Relaxed structures: CdHg4SSe4

Films of CdHg4SSe4 with (100) faces were cut to different thicknesses. Each has the bulk's composition, and bare surfaces. Indices refer to the conventional cell of the ordered crystal (I-4m2). The in-plane lattice was held at the bulk's, and all atoms relaxed.

CdHg4SSe4 (I-4m2), relaxed in PBEsol:
{"group": "I-4m2", "cell": {"a": 4.302, "c": 30.24}, "sites": [["Cd", "2b", 0, 0, 0.5], ["Hg", "4e", 0, 0, 0.1015], ["Hg", "4e", 0, 0, 0.2961], ["S", "2c", 0, 0.5, 0.25], ["Se", "4f", 0, 0.5, 0.0502], ["Se", "4f", 0, 0.5, 0.6527]]}

The (100) surface of CdHg4SSe4 (I-4m2), 4.3 Å film, relaxed in r2SCAN:
20
Lattice="4.3373 0 0 0 30.4938 0 0 0 15.1481" pbc="T T F"
Se 0.002 1.272 6.15
Se 0 13.581 6.242
Se 0.003 19.502 6.233
Se 0.003 25.787 6.211
S 4.337 7.372 6.586
Hg 2.172 24.622 7.114
Cd 2.17 0.225 7.151
Hg 2.169 12.47 7.217
Hg 2.172 18.43 7.261
Hg 2.168 6.337 7.368
Hg 0.003 21.584 7.78
Hg 4.337 3.183 7.887
Hg 0.002 27.717 7.931
Hg 4.337 9.375 8.034
Cd 0.001 15.472 7.997
S 2.172 22.619 8.562
Se 2.168 4.255 8.915
Se 2.168 10.54 8.937
Se 2.171 28.827 8.906
Se 2.17 16.519 8.998

The (100) surface of CdHg4SSe4 (I-4m2), 4.3 Å film, relaxed in PBEsol:
20
Lattice="4.3014 0 0 0 30.2505 0 0 0 15.1481" pbc="T T F"
Se 0.002 1.259 6.152
Se 0 13.473 6.241
Se 0.003 19.346 6.244
Se 0.003 25.587 6.216
S 4.301 7.318 6.592
Hg 2.154 24.425 7.11
Cd 2.152 0.218 7.154
Hg 2.151 12.373 7.215
Hg 2.154 18.277 7.261
Hg 2.15 6.289 7.363
Hg 0.003 21.414 7.785
Hg 4.301 3.152 7.887
Hg 0.002 27.498 7.933
Hg 4.301 9.3 8.038
Cd 0.001 15.343 7.994
S 2.154 22.443 8.556
Se 2.15 4.221 8.904
Se 2.15 10.462 8.932
Se 2.153 28.598 8.907
Se 2.152 16.384 8.996

The (100) surface of CdHg4SSe4 (I-4m2), 6.4 Å film, relaxed in r2SCAN:
30
Lattice="4.3373 0 0 0 30.4938 0 0 0 17.2961" pbc="T T F"
Se 0.002 1.475 6.271
Se 0.002 13.755 6.33
Se 0.002 19.942 6.273
Se 0.002 25.829 6.293
S 0.002 7.525 6.415
Cd 2.17 0.205 6.89
Hg 2.17 6.385 6.929
Hg 2.17 18.66 6.918
Hg 2.17 12.469 6.961
Hg 2.17 24.558 6.957
Hg 0.002 2.693 8.648
Se 2.17 4.363 8.648
Hg 0.002 8.786 8.648
Se 2.17 10.437 8.648
Cd 0.002 15.064 8.648
Se 2.17 16.664 8.648
Hg 0.002 21.153 8.648
S 2.17 22.675 8.648
Hg 0.002 27.092 8.648
Se 2.17 28.756 8.648
Hg 2.17 12.469 10.336
Hg 2.171 24.558 10.339
Cd 2.17 0.205 10.406
Hg 2.171 6.385 10.367
Hg 2.17 18.66 10.378
S 0.002 7.525 10.881
Se 0.002 1.475 11.025
Se 0.002 13.755 10.966
Se 0.002 19.942 11.023
Se 0.002 25.829 11.003

The (100) surface of CdHg4SSe4 (I-4m2), 6.4 Å film, relaxed in PBEsol:
30
Lattice="4.3014 0 0 0 30.2505 0 0 0 17.2961" pbc="T T F"
Se 0.002 1.467 6.287
Se 0.002 13.649 6.34
Se 0.002 19.781 6.292
Se 0.001 25.624 6.309
S 0.001 7.468 6.433
Cd 2.153 0.206 6.921
Hg 2.152 18.508 6.944
Hg 2.152 6.338 6.955
Hg 2.152 12.374 6.982
Hg 2.152 24.363 6.983
Hg 0.002 2.674 8.648
Se 2.152 4.319 8.648
Hg 0.002 8.724 8.648
Se 2.152 10.351 8.648
Cd 0.002 14.935 8.648
Se 2.152 16.518 8.648
Hg 0.002 20.99 8.648
S 2.152 22.485 8.648
Hg 0.002 26.877 8.648
Se 2.152 28.512 8.648
Hg 2.153 6.338 10.341
Hg 2.152 12.374 10.314
Hg 2.153 24.363 10.313
Cd 2.152 0.206 10.375
Hg 2.153 18.508 10.352
S 0.002 7.468 10.863
Se 0.002 1.467 11.009
Se 0.002 13.649 10.956
Se 0.002 19.781 11.004
Se 0.002 25.624 10.987

The (100) surface of CdHg4SSe4 (I-4m2), 8.6 Å film, relaxed in r2SCAN:
40
Lattice="4.3373 0 0 0 30.4938 0 0 0 19.4442" pbc="T T F"
Se 0.003 1.351 6.111
Se 0.002 13.691 6.249
S 0.002 7.492 6.277
Se 0.003 19.787 6.346
Se 0.003 25.645 6.311
Hg 2.171 6.442 7.018
Cd 2.172 0.27 7.052
Hg 2.171 12.512 7.095
Hg 2.172 18.605 7.238
Hg 2.172 24.519 7.282
Hg 0.003 3.062 8.07
Hg 0.002 9.139 8.14
Hg 0.003 27.39 8.223
Cd 0.002 15.215 8.372
Hg 0.003 21.428 8.365
Se 2.171 4.458 8.705
Se 2.171 10.522 8.785
Se 2.172 28.836 8.794
Se 2.171 16.637 8.925
S 2.172 22.691 8.96
Se 0.002 1.39 10.519
S 0.001 7.444 10.485
Se 0.001 13.589 10.65
Se 0.002 19.704 10.739
Se 0.002 25.768 10.659
Hg 2.17 6.181 11.079
Cd 2.171 30.462 11.072
Hg 2.17 12.144 11.221
Hg 2.171 24.385 11.304
Hg 2.17 18.309 11.375
Hg 0.001 3.358 12.206
Hg 0.001 9.272 12.162
Hg 0.002 27.759 12.349
Cd 0.001 15.517 12.392
Hg 0.002 21.689 12.427
Se 2.17 4.54 13.098
Se 2.17 10.398 13.133
S 2.171 22.739 13.167
Se 2.171 28.938 13.195
Se 2.17 16.598 13.334

The (100) surface of CdHg4SSe4 (I-4m2), 8.6 Å film, relaxed in PBEsol:
40
Lattice="4.3014 0 0 0 30.2505 0 0 0 19.4442" pbc="T T F"
Se 0.003 1.37 6.148
S 0.002 7.46 6.311
Se 0.003 13.598 6.274
Se 0.004 25.461 6.331
Se 0.003 19.661 6.37
Hg 2.153 6.407 7.011
Cd 2.154 0.268 7.059
Hg 2.153 12.417 7.104
Hg 2.154 18.473 7.226
Hg 2.155 24.332 7.272
Hg 0.003 2.985 8.177
Hg 0.002 9.006 8.255
Hg 0.004 27.133 8.305
Cd 0.003 15.071 8.415
Hg 0.003 21.209 8.458
Se 2.154 4.437 8.7
Se 2.153 10.446 8.788
Se 2.154 28.608 8.793
Se 2.153 16.517 8.91
S 2.154 22.521 8.95
Se 0.002 1.391 10.534
S 0.001 7.395 10.494
Se 0.001 13.483 10.651
Se 0.001 19.562 10.744
Se 0.002 25.571 10.656
Hg 2.152 6.084 10.986
Cd 2.152 30.197 11.029
Hg 2.151 12.008 11.139
Hg 2.153 24.131 11.189
Hg 2.152 18.11 11.267
Hg 0.001 3.348 12.218
Hg 0.001 9.206 12.173
Hg 0.002 27.542 12.34
Cd 0.001 15.393 12.385
Hg 0.002 21.532 12.433
Se 2.152 4.536 13.074
Se 2.151 10.336 13.113
S 2.153 22.585 13.133
Se 2.152 28.724 13.171
Se 2.152 16.495 13.296
